Relaxed structures: Ba2Bi

The amount of Sn in Ba2Bi was varied, by putting it in place of one Bi atom in cells of 30 and 12 atoms. In each cell the atoms and the lattice relaxed.

Ba2Bi (I4/mmm), relaxed in LDA (SIESTA):
{"group": "I4/mmm", "cell": {"a": 5.098, "c": 18.921}, "sites": [["Ba", "4c", 0, 0.5, 0], ["Ba", "4e", 0, 0, 0.3203], ["Bi", "4e", 0, 0, 0.1344]]}

Sn substituting for Bi in Ba2Bi (I4/mmm), 10% Sn, relaxed in r2SCAN (VASP):
{"group": "I4", "cell": {"a": 11.92, "c": 19.201}, "sites": [["Ba", "2a", 0, 0, 0.1217], ["Ba", "2a", 0, 0, 0.4828], ["Ba", "4b", 0, 0.5, 0.2992], ["Ba", "8c", 0.098, 0.2991, 0.9799], ["Ba", "8c", 0.0985, 0.8022, 0.7972], ["Ba", "8c", 0.0986, 0.2948, 0.6199], ["Ba", "8c", 0.1017, 0.8007, 0.3013], ["Bi", "2a", 0, 0, 0.9353], ["Bi", "8c", 0.0978, 0.2989, 0.1663], ["Bi", "8c", 0.0998, 0.3014, 0.4339], ["Sn", "2a", 0, 0, 0.667]]}

Sn substituting for Bi in Ba2Bi (I4/mmm), 10% Sn, relaxed in PBEsol (VASP):
{"group": "I4", "cell": {"a": 11.633, "c": 19.002}, "sites": [["Ba", "2a", 0, 0, 0.121], ["Ba", "2a", 0, 0, 0.4834], ["Ba", "4b", 0, 0.5, 0.2992], ["Ba", "8c", 0.0985, 0.299, 0.9805], ["Ba", "8c", 0.0987, 0.8019, 0.7972], ["Ba", "8c", 0.0989, 0.296, 0.6194], ["Ba", "8c", 0.1016, 0.8008, 0.3014], ["Bi", "2a", 0, 0, 0.9343], ["Bi", "8c", 0.0978, 0.2988, 0.1669], ["Bi", "8c", 0.0996, 0.3014, 0.4334], ["Sn", "2a", 0, 0, 0.6679]]}

Sn substituting for Bi in Ba2Bi (I4/mmm), 10% Sn, relaxed in LDA (SIESTA):
{"group": "I4", "cell": {"a": 11.398, "c": 18.913}, "sites": [["Ba", "2a", 0, 0, 0.121], ["Ba", "2a", 0, 0, 0.4833], ["Ba", "4b", 0, 0.5, 0.2993], ["Ba", "8c", 0.0988, 0.802, 0.7974], ["Ba", "8c", 0.0988, 0.2959, 0.6198], ["Ba", "8c", 0.0989, 0.2994, 0.9801], ["Ba", "8c", 0.1017, 0.801, 0.3011], ["Bi", "2a", 0, 0, 0.9348], ["Bi", "8c", 0.0979, 0.299, 0.1662], ["Bi", "8c", 0.0995, 0.3011, 0.4341], ["Sn", "2a", 0, 0, 0.6675]]}

Sn substituting for Bi in Ba2Bi (I4/mmm), 25% Sn, relaxed in r2SCAN (VASP):
12
Lattice="5.3367 5.3367 0 5.338 -5.338 0 2.6683 2.6683 -9.5757" pbc="T T T"
Bi 2.668 2.668 -7.014
Bi 8.006 2.668 -7.012
Ba 5.337 5.337 -6.128
Ba 5.337 -0.001 -6.042
Ba 2.668 2.668 -3.453
Ba 8.006 2.668 -3.449
Bi 5.337 5.337 -2.563
Sn 5.337 -0.001 -2.503
Ba 5.331 -2.653 -0.035
Ba 2.685 -0.007 -0.035
Ba 7.99 0.006 -0.035
Ba 5.344 2.652 -0.035

Sn substituting for Bi in Ba2Bi (I4/mmm), 25% Sn, relaxed in PBEsol (VASP):
12
Lattice="5.208 5.208 0 5.2091 -5.2091 0 2.604 2.604 -9.484" pbc="T T T"
Bi 2.604 2.604 -6.95
Bi 7.813 2.603 -6.96
Ba 5.208 5.208 -6.062
Ba 5.209 -0.001 -5.982
Ba 2.604 2.604 -3.426
Ba 7.813 2.603 -3.427
Sn 5.209 -0.001 -2.465
Bi 5.208 5.208 -2.532
Ba 5.201 -2.594 -0.033
Ba 2.615 -0.008 -0.033
Ba 7.802 0.007 -0.033
Ba 5.216 2.593 -0.033

Sn substituting for Bi in Ba2Bi (I4/mmm), 25% Sn, relaxed in LDA (SIESTA):
12
Lattice="5.104 5.104 0 5.1045 -5.1045 0 2.552 2.552 -9.4404" pbc="T T T"
Bi 2.552 2.552 -6.901
Bi 7.656 2.552 -6.92
Ba 5.104 0 -5.953
Ba 5.104 5.104 -6.042
Ba 2.552 2.552 -3.406
Ba 7.656 2.552 -3.41
Sn 5.104 0 -2.455
Bi 5.104 5.104 -2.539
Ba 5.097 -2.546 -0.034
Ba 2.558 -0.008 -0.034
Ba 7.65 0.007 -0.034
Ba 5.112 2.546 -0.034
